Relaxed structures: HgIn2As2Br2

Shear strain was applied to HgIn2As2Br2 between [001] and [010]. The strain is the decrease of the right angle between them, in hundredths of a radian. Indices refer to the conventional cell of the ordered crystal (C2). Only the atoms relaxed in the strained cells.

HgIn2As2Br2 (C2), +1.12% shear strain between [001] and [010], relaxed in PBE (VASP):
7
Lattice="-3.0847 -5.8769 -3.2732 -3.0191 5.8427 -3.2732 6.4354 0.036 -0.0001" pbc="T T T"
As -4.319 -1.664 -4.885
Br -1.552 1.667 -4.836
In 0.161 -2.275 -3.274
In 3.374 0.063 -3.276
Hg 3.405 5.076 -3.273
As 4.639 -1.613 -1.661
Br 1.903 1.718 -1.707

HgIn2As2Br2 (C2), +2.25% shear strain between [001] and [010], relaxed in PBE (VASP):
7
Lattice="-3.1178 -5.8941 -3.2732 -2.9859 5.8255 -3.2732 6.4354 0.0724 -0.0001" pbc="T T T"
As -4.324 -1.689 -4.884
Br -1.543 1.642 -4.835
In 0.156 -2.274 -3.276
In 3.365 0.083 -3.278
Hg 3.429 5.094 -3.272
As 4.634 -1.586 -1.661
Br 1.913 1.745 -1.706

HgIn2As2Br2 (C2), +3.38% shear strain between [001] and [010], relaxed in PBE (VASP):
7
Lattice="-3.151 -5.9113 -3.2732 -2.9528 5.8082 -3.2732 6.4354 0.1087 -0.0001" pbc="T T T"
As -4.329 -1.714 -4.883
Br -1.534 1.617 -4.833
In 0.151 -2.272 -3.277
In 3.356 0.102 -3.281
Hg 3.451 5.112 -3.272
As 4.628 -1.56 -1.661
Br 1.923 1.774 -1.706
